Crystal record: HNiSe2 (Pmn21)

HNiSe2 was derived from HRhS2 (Pmn21) by replacing Rh by Ni, then replacing S by Se.

r2SCAN+rVV10: meta-GGA DFT (VASP), gave the structure
HSE06: hybrid DFT (VASP), at the r2SCAN+rVV10 geometry
rev-vdW-DF2: plane-wave DFT (VASP), relaxed for itself

Computing times, on virtual CPUs of a shared Intel Xeon server
Method | k-points | One run
r2SCAN+rVV10 (VASP) | 11×5×8 | not given
rev-vdW-DF2 (VASP) | 11×5×8 | not given
HSE06 (VASP) | 10×4×6 | not given
RPA@r2SCAN (VASP) | n/a | not given
PBEsol+DMFT (w2dynamics) | 10×8×4 | 8 min on 8 CPUs
One run is the wall time to compute the 8-atom cell from scratch, at fixed geometry with those k-points, plus any analysis of its bands, orbitals and charges, which differs between methods. HSE06 (VASP) takes its exact exchange from every second k-point along each axis. The RPA's time for a cell covers about twenty starts of its program, on the primitive cell and several k-meshes, which count as one run. DMFT's k-points and times are for primitive cells, which can have fewer atoms, and one run covers its bands and all the iterations of its loop.

The properties listed below are for a state with no moment on Ni. Optical values are for the mean permittivity over polarisations, from direct transitions, broadened by 0.1 eV or more, and lack excitons, local fields and phonons. They have a k-mesh of their own (16×8×12), which can leave them a few per cent off. Free electrons have Gaussian fillings of 0.2 eV here, and an assumed damping of 0.1 eV. In tests on known metals, the reflectance of orange or red light was typically 5 points off, but up to 30 in coloured ones such as copper and gold. In tests on known crystals, the index and extinction at 193 nm were typically 0.1 off, and at times 0.6. HSE06 tends to make a metal's bands too wide and its moments too large, so a GGA is often nearer to measurement. The density of states is a broadened average over interpolated bands, and can be 20% or more from the value at the Fermi level itself.

The crystal is orthorhombic (Pmn21). Its primitive cell in fractional coordinates:
a, b, c = 3.476, 7.625, 5.077 Å; α, β, γ = 90°, 90°, 90°
H 0 0.6101 0.7648
H 0.5 0.3899 0.2648
Se 0 0.0878 0.5005
Se 0.5 0.9122 0.0005
Se 0 0.6677 0.4862
Se 0.5 0.3323 0.9862
Ni 0 0.1207 0.0039
Ni 0.5 0.8793 0.5039

Property | Method and value
Formation energy (eV/atom) | r2SCAN+rVV10 gives −0.211, rev-vdW-DF2 gives −0.149
Volume per atom (Å³) | r2SCAN+rVV10 gives 16.82, rev-vdW-DF2 gives 16.92
Reflectance at 589 nm (%) | r2SCAN+rVV10 gives 44.2, rev-vdW-DF2 gives 48.5
Refractive index at 589 nm | r2SCAN+rVV10 gives 2.70, rev-vdW-DF2 gives 2.04
Extinction coefficient at 193 nm | r2SCAN+rVV10 gives 0.89, rev-vdW-DF2 gives 0.97
Density of states at E_F (states/eV per atom) | r2SCAN+rVV10 gives 0.24, HSE06 gives 0.11, rev-vdW-DF2 gives 0.28

It has no band gap in r2SCAN+rVV10, and the states at the Fermi level are mainly Ni d and Se p. It has none in HSE06 either. Dynamical mean-field theory (PBEsol+DMFT in w2dynamics; U = 8.9 eV and J = 0.93 eV on Ni d; a static U of 3 eV on Se p) describes the paramagnet at 600 K. Such results depend on U and J, and some true Mott insulators stay metals. The paramagnet is a Fermi liquid. It has a mass enhancement of 1.2 and no large unscreened d moment.

The RPA's numerical error is about 5 meV per atom in a crystal with a clear gap and 15 in one without, or at times three times that, so it doesn't resolve smaller differences. Its formation energies count from magnetic elements whose own energies can be 0.1 to 0.2 eV per atom off. In RPA@r2SCAN (VASP), at the r2SCAN+rVV10 geometry, this crystal's formation energy from the elements is −0.170 eV/atom.